Relaxed structures: Hf2SSe3

One point defect at a time was put into Hf2SSe3: S-on-Se antisite (site 3 of 3); S-on-Hf antisite (next to 6 Se); Hf interstitial. The perfect cell has 24 atoms. Its lattice was held, and the atoms relaxed.

A neutral S-on-Se antisite (site 3 of 3) in Hf2SSe3 (P3m1), 24-atom cell, relaxed in PBE+D3(BJ):
{"group": "P3m1", "cell": {"a": 7.383, "c": 12.017}, "sites": [["Hf", "1b", "1/3", "2/3", 0.0073], ["Hf", "1b", "1/3", "2/3", 0.4989], ["Hf", "3d", 0.3308, 0.1654, 0.5], ["Hf", "3d", 0.3333, 0.1667, 0.0086], ["S", "1a", 0, 0, 0.1245], ["S", "1a", 0, 0, 0.6168], ["S", "3d", 0.0007, 0.5003, 0.1239], ["Se", "1c", "2/3", "1/3", 0.3671], ["Se", "1c", "2/3", "1/3", 0.8738], ["Se", "3d", 0.1661, 0.3323, 0.8731], ["Se", "3d", 0.1671, 0.3342, 0.3659], ["Se", "3d", 0.5001, 0.0002, 0.6324]]}

A neutral S-on-Hf antisite (next to 6 Se) in Hf2SSe3 (P3m1), 24-atom cell, relaxed in PBE+D3(BJ):
{"group": "P3m1", "cell": {"a": 7.383, "c": 12.017}, "sites": [["Hf", "1b", "1/3", "2/3", 0.0084], ["Hf", "3d", 0.3331, 0.1665, 0.4977], ["Hf", "3d", 0.3332, 0.1666, 0.0082], ["S", "1a", 0, 0, 0.1254], ["S", "1b", "1/3", "2/3", 0.4993], ["S", "3d", 0.5004, 0.0007, 0.1236], ["Se", "1a", 0, 0, 0.6308], ["Se", "1c", "2/3", "1/3", 0.3651], ["Se", "1c", "2/3", "1/3", 0.8715], ["Se", "3d", 0.0129, 0.5064, 0.6262], ["Se", "3d", 0.1665, 0.333, 0.8736], ["Se", "3d", 0.1736, 0.3471, 0.3705]]}

A neutral Hf interstitial in Hf2SSe3 (P3m1), 24-atom cell, relaxed in PBE+D3(BJ):
{"group": "P3m1", "cell": {"a": 7.383, "c": 12.017}, "sites": [["Hf", "1a", 0, 0, 0.2385], ["Hf", "1a", 0, 0, 0.4956], ["Hf", "1a", 0, 0, 0.9898], ["Hf", "3d", 0.0093, 0.5047, 0.5003], ["Hf", "3d", 0.5037, 0.0075, 0.9988], ["S", "1c", "2/3", "1/3", 0.1201], ["S", "3d", 0.1663, 0.3325, 0.1198], ["Se", "1b", "1/3", "2/3", 0.3616], ["Se", "1b", "1/3", "2/3", 0.8712], ["Se", "1c", "2/3", "1/3", 0.6253], ["Se", "3d", 0.1656, 0.3313, 0.6317], ["Se", "3d", 0.3386, 0.1693, 0.8623], ["Se", "3d", 0.3454, 0.1727, 0.3611]]}
